Relaxed structures: TaSiC2

In TaSiC2, one C atom in 16 (next to 4 Ta) was replaced by N, P or As. All runs used one cell of 32 atoms, in which the atoms and the lattice relaxed.

N substituting for C (next to 4 Ta) in TaSiC2 (P3m1), 1 in 16, relaxed in PBEsol (VASP):
{"group": "P3m1", "cell": {"a": 6.4, "c": 10.905}, "sites": [["C", "1a", 0, 0, 0], ["C", "1b", "1/3", "2/3", 0.7728], ["C", "1c", "2/3", "1/3", 0.2299], ["C", "3d", 0.0001, 0.5001, 0.0008], ["C", "3d", 0.0097, 0.5048, 0.4989], ["C", "3d", 0.1673, 0.3346, 0.228], ["C", "3d", 0.3386, 0.1693, 0.7757], ["N", "1a", 0, 0, 0.5211], ["Si", "1a", 0, 0, 0.1805], ["Si", "1b", "1/3", "2/3", 0.9464], ["Si", "3d", 0.0014, 0.5007, 0.1776], ["Si", "3d", 0.3343, 0.1672, 0.9482], ["Ta", "1a", 0, 0, 0.7015], ["Ta", "1c", "2/3", "1/3", 0.427], ["Ta", "3d", 0.1574, 0.3149, 0.425], ["Ta", "3d", 0.5005, 0.001, 0.6887]]}

P substituting for C (next to 4 Ta) in TaSiC2 (P3m1), 1 in 16, relaxed in PBEsol (VASP):
{"group": "P3m1", "cell": {"a": 6.382, "c": 11.125}, "sites": [["C", "1a", 0, 0, 0.9885], ["C", "1b", "1/3", "2/3", 0.7729], ["C", "1c", "2/3", "1/3", 0.2298], ["C", "3d", 0.0016, 0.5008, 0.0027], ["C", "3d", 0.0139, 0.507, 0.4916], ["C", "3d", 0.1665, 0.3331, 0.2202], ["C", "3d", 0.3695, 0.1848, 0.7793], ["P", "1a", 0, 0, 0.5592], ["Si", "1a", 0, 0, 0.1766], ["Si", "1b", "1/3", "2/3", 0.9446], ["Si", "3d", 0.3487, 0.1743, 0.9485], ["Si", "3d", 0.5002, 0.0004, 0.1752], ["Ta", "1a", 0, 0, 0.7698], ["Ta", "1c", "2/3", "1/3", 0.4302], ["Ta", "3d", 0.0017, 0.5009, 0.6813], ["Ta", "3d", 0.1599, 0.3197, 0.4135]]}

As substituting for C (next to 4 Ta) in TaSiC2 (P3m1), 1 in 16, relaxed in PBEsol (VASP):
{"group": "P3m1", "cell": {"a": 6.378, "c": 11.202}, "sites": [["As", "1a", 0, 0, 0.5616], ["C", "1a", 0, 0, 0.9887], ["C", "1b", "1/3", "2/3", 0.7743], ["C", "1c", "2/3", "1/3", 0.2288], ["C", "3d", 0.0018, 0.5009, 0.0029], ["C", "3d", 0.0111, 0.5056, 0.4926], ["C", "3d", 0.1666, 0.3332, 0.2187], ["C", "3d", 0.3706, 0.1853, 0.7804], ["Si", "1a", 0, 0, 0.1751], ["Si", "1b", "1/3", "2/3", 0.9446], ["Si", "3d", 0.3509, 0.1755, 0.9487], ["Si", "3d", 0.5004, 0.0009, 0.1742], ["Ta", "1a", 0, 0, 0.7777], ["Ta", "1c", "2/3", "1/3", 0.4292], ["Ta", "3d", 0.0027, 0.5013, 0.6817], ["Ta", "3d", 0.1651, 0.3301, 0.4101]]}
